Relaxed structures: NbAs

In NbAs, one As atom in 18 was replaced by Li or Au. All runs used one cell of 36 atoms, in which the atoms and the lattice relaxed.

Li substituting for As in NbAs (I41md), 1 in 18, relaxed in r2SCAN (our DFT code):
{"group": "Imm2", "cell": {"a": 10.297, "b": 10.466, "c": 11.761}, "sites": [["As", "2b", 0, 0.5, 0.0016], ["As", "4c", 0.1609, 0, 0.5051], ["As", "4c", 0.1761, 0.5, 0.252], ["As", "4d", 0, 0.1667, 0.9988], ["As", "4d", 0, 0.3341, 0.7493], ["As", "8e", 0.1651, 0.1662, 0.2506], ["As", "8e", 0.1677, 0.3353, 0.4994], ["Li", "2a", 0, 0, 0.7396], ["Nb", "2a", 0, 0, 0.3327], ["Nb", "2b", 0, 0.5, 0.5834], ["Nb", "4c", 0.1651, 0, 0.0829], ["Nb", "4c", 0.1674, 0.5, 0.8326], ["Nb", "4d", 0, 0.1742, 0.5785], ["Nb", "4d", 0, 0.3364, 0.3314], ["Nb", "8e", 0.167, 0.175, 0.8338], ["Nb", "8e", 0.1681, 0.3343, 0.0834]]}

Li substituting for As in NbAs (I41md), 1 in 18, relaxed in PBEsol (our DFT code):
{"group": "Imm2", "cell": {"a": 10.251, "b": 10.388, "c": 11.603}, "sites": [["As", "2b", 0, 0.5, 0.0017], ["As", "4c", 0.1612, 0, 0.5051], ["As", "4c", 0.175, 0.5, 0.2521], ["As", "4d", 0, 0.1667, 0.9991], ["As", "4d", 0, 0.3338, 0.7499], ["As", "8e", 0.1652, 0.1663, 0.251], ["As", "8e", 0.1677, 0.3353, 0.4998], ["Li", "2a", 0, 0, 0.7415], ["Nb", "2a", 0, 0, 0.3323], ["Nb", "2b", 0, 0.5, 0.5832], ["Nb", "4c", 0.1652, 0, 0.0826], ["Nb", "4c", 0.1674, 0.5, 0.8323], ["Nb", "4d", 0, 0.1737, 0.5786], ["Nb", "4d", 0, 0.3364, 0.3311], ["Nb", "8e", 0.1671, 0.1741, 0.8333], ["Nb", "8e", 0.1679, 0.3342, 0.0829]]}

Li substituting for As in NbAs (I41md), 1 in 18, relaxed in N12 (VASP):
{"group": "Imm2", "cell": {"a": 10.201, "b": 10.307, "c": 11.456}, "sites": [["As", "2b", 0, 0.5, 0.0016], ["As", "4c", 0.1616, 0, 0.5047], ["As", "4c", 0.1738, 0.5, 0.2522], ["As", "4d", 0, 0.1669, 0.9992], ["As", "4d", 0, 0.333, 0.7502], ["As", "8e", 0.1652, 0.1663, 0.251], ["As", "8e", 0.1675, 0.3352, 0.5002], ["Li", "2a", 0, 0, 0.7435], ["Nb", "2a", 0, 0, 0.3319], ["Nb", "2b", 0, 0.5, 0.5834], ["Nb", "4c", 0.1653, 0, 0.0822], ["Nb", "4c", 0.1672, 0.5, 0.832], ["Nb", "4d", 0, 0.1732, 0.5783], ["Nb", "4d", 0, 0.336, 0.3311], ["Nb", "8e", 0.1678, 0.1737, 0.8332], ["Nb", "8e", 0.1679, 0.3341, 0.0825]]}

Li substituting for As in NbAs (I41md), 1 in 18, relaxed in r2SCAN+SOC (our DFT code):
{"group": "Imm2", "cell": {"a": 10.3, "b": 10.465, "c": 11.76}, "sites": [["As", "2b", 0, 0.5, 0.0016], ["As", "4c", 0.1609, 0, 0.5051], ["As", "4c", 0.1761, 0.5, 0.252], ["As", "4d", 0, 0.1667, 0.9988], ["As", "4d", 0, 0.3341, 0.7494], ["As", "8e", 0.1651, 0.1662, 0.2506], ["As", "8e", 0.1678, 0.3353, 0.4994], ["Li", "2a", 0, 0, 0.7396], ["Nb", "2a", 0, 0, 0.3328], ["Nb", "2b", 0, 0.5, 0.5834], ["Nb", "4c", 0.1651, 0, 0.0829], ["Nb", "4c", 0.1674, 0.5, 0.8326], ["Nb", "4d", 0, 0.1742, 0.5785], ["Nb", "4d", 0, 0.3364, 0.3315], ["Nb", "8e", 0.167, 0.175, 0.8338], ["Nb", "8e", 0.1681, 0.3343, 0.0834]]}

Li substituting for As in NbAs (I41md), 1 in 18, relaxed in HSE06 (our DFT code):
{"group": "Imm2", "cell": {"a": 10.237, "b": 10.432, "c": 11.634}, "sites": [["As", "2b", 0, 0.5, 0.0016], ["As", "4c", 0.161, 0, 0.5057], ["As", "4c", 0.1761, 0.5, 0.2519], ["As", "4d", 0, 0.1666, 0.9989], ["As", "4d", 0, 0.3347, 0.7494], ["As", "8e", 0.1649, 0.1662, 0.2507], ["As", "8e", 0.1678, 0.3353, 0.4995], ["Li", "2a", 0, 0, 0.7411], ["Nb", "2a", 0, 0, 0.3327], ["Nb", "2b", 0, 0.5, 0.5831], ["Nb", "4c", 0.1651, 0, 0.0829], ["Nb", "4c", 0.1679, 0.5, 0.8326], ["Nb", "4d", 0, 0.174, 0.5791], ["Nb", "4d", 0, 0.3364, 0.3312], ["Nb", "8e", 0.1668, 0.1755, 0.8332], ["Nb", "8e", 0.1681, 0.3339, 0.0831]]}

Au substituting for As in NbAs (I41md), 1 in 18, relaxed in r2SCAN (our DFT code):
{"group": "Imm2", "cell": {"a": 10.354, "b": 10.427, "c": 11.829}, "sites": [["As", "2b", 0, 0.5, 0.0016], ["As", "4c", 0.1627, 0, 0.5013], ["As", "4c", 0.1708, 0.5, 0.2524], ["As", "4d", 0, 0.1687, 0.0006], ["As", "4d", 0, 0.334, 0.7493], ["As", "8e", 0.166, 0.1664, 0.2505], ["As", "8e", 0.1684, 0.3361, 0.4995], ["Au", "2a", 0, 0, 0.7421], ["Nb", "2a", 0, 0, 0.3318], ["Nb", "2b", 0, 0.5, 0.5831], ["Nb", "4c", 0.1648, 0, 0.0838], ["Nb", "4c", 0.1667, 0.5, 0.8327], ["Nb", "4d", 0, 0.1765, 0.5762], ["Nb", "4d", 0, 0.3349, 0.3322], ["Nb", "8e", 0.1676, 0.1729, 0.8346], ["Nb", "8e", 0.1685, 0.3346, 0.0835]]}

Au substituting for As in NbAs (I41md), 1 in 18, relaxed in PBEsol (our DFT code):
{"group": "Imm2", "cell": {"a": 10.297, "b": 10.357, "c": 11.678}, "sites": [["As", "2b", 0, 0.5, 0.0019], ["As", "4c", 0.1626, 0, 0.5015], ["As", "4c", 0.1705, 0.5, 0.2525], ["As", "4d", 0, 0.1688, 0.001], ["As", "4d", 0, 0.3339, 0.7498], ["As", "8e", 0.1661, 0.1665, 0.251], ["As", "8e", 0.1685, 0.3364, 0.4997], ["Au", "2a", 0, 0, 0.7417], ["Nb", "2a", 0, 0, 0.3314], ["Nb", "2b", 0, 0.5, 0.583], ["Nb", "4c", 0.1646, 0, 0.0837], ["Nb", "4c", 0.1667, 0.5, 0.8326], ["Nb", "4d", 0, 0.1766, 0.5759], ["Nb", "4d", 0, 0.335, 0.3319], ["Nb", "8e", 0.1674, 0.1723, 0.8343], ["Nb", "8e", 0.1686, 0.3346, 0.0832]]}

Au substituting for As in NbAs (I41md), 1 in 18, relaxed in N12 (VASP):
{"group": "Imm2", "cell": {"a": 10.227, "b": 10.307, "c": 11.53}, "sites": [["As", "2b", 0, 0.5, 0.0019], ["As", "4c", 0.1624, 0, 0.5014], ["As", "4c", 0.1708, 0.5, 0.253], ["As", "4d", 0, 0.1692, 0.0009], ["As", "4d", 0, 0.3338, 0.75], ["As", "8e", 0.1656, 0.1663, 0.2507], ["As", "8e", 0.1683, 0.3364, 0.5002], ["Au", "2a", 0, 0, 0.7434], ["Nb", "2a", 0, 0, 0.3308], ["Nb", "2b", 0, 0.5, 0.5831], ["Nb", "4c", 0.1645, 0, 0.0831], ["Nb", "4c", 0.1668, 0.5, 0.8321], ["Nb", "4d", 0, 0.1766, 0.5754], ["Nb", "4d", 0, 0.335, 0.3316], ["Nb", "8e", 0.1685, 0.1736, 0.8345], ["Nb", "8e", 0.1687, 0.3347, 0.083]]}

Au substituting for As in NbAs (I41md), 1 in 18, relaxed in r2SCAN+SOC (our DFT code):
{"group": "Imm2", "cell": {"a": 10.355, "b": 10.423, "c": 11.83}, "sites": [["As", "2b", 0, 0.5, 0.0016], ["As", "4c", 0.1629, 0, 0.5013], ["As", "4c", 0.1706, 0.5, 0.2523], ["As", "4d", 0, 0.1687, 0.0006], ["As", "4d", 0, 0.3341, 0.7494], ["As", "8e", 0.1661, 0.1664, 0.2506], ["As", "8e", 0.1684, 0.3361, 0.4994], ["Au", "2a", 0, 0, 0.7417], ["Nb", "2a", 0, 0, 0.3319], ["Nb", "2b", 0, 0.5, 0.5831], ["Nb", "4c", 0.1648, 0, 0.0839], ["Nb", "4c", 0.1666, 0.5, 0.8328], ["Nb", "4d", 0, 0.1763, 0.5765], ["Nb", "4d", 0, 0.3348, 0.3322], ["Nb", "8e", 0.1673, 0.1724, 0.8345], ["Nb", "8e", 0.1685, 0.3345, 0.0835]]}

Au substituting for As in NbAs (I41md), 1 in 18, relaxed in HSE06 (our DFT code):
{"group": "Imm2", "cell": {"a": 10.277, "b": 10.42, "c": 11.708}, "sites": [["As", "2b", 0, 0.5, 0.0019], ["As", "4c", 0.1624, 0, 0.5024], ["As", "4c", 0.1714, 0.5, 0.2526], ["As", "4d", 0, 0.1684, 0.0004], ["As", "4d", 0, 0.335, 0.7495], ["As", "8e", 0.1656, 0.1661, 0.2507], ["As", "8e", 0.1686, 0.3365, 0.4994], ["Au", "2a", 0, 0, 0.7415], ["Nb", "2a", 0, 0, 0.3321], ["Nb", "2b", 0, 0.5, 0.5829], ["Nb", "4c", 0.1645, 0, 0.0838], ["Nb", "4c", 0.1672, 0.5, 0.833], ["Nb", "4d", 0, 0.1773, 0.5762], ["Nb", "4d", 0, 0.3348, 0.3318], ["Nb", "8e", 0.1676, 0.1741, 0.834], ["Nb", "8e", 0.1685, 0.3341, 0.0834]]}
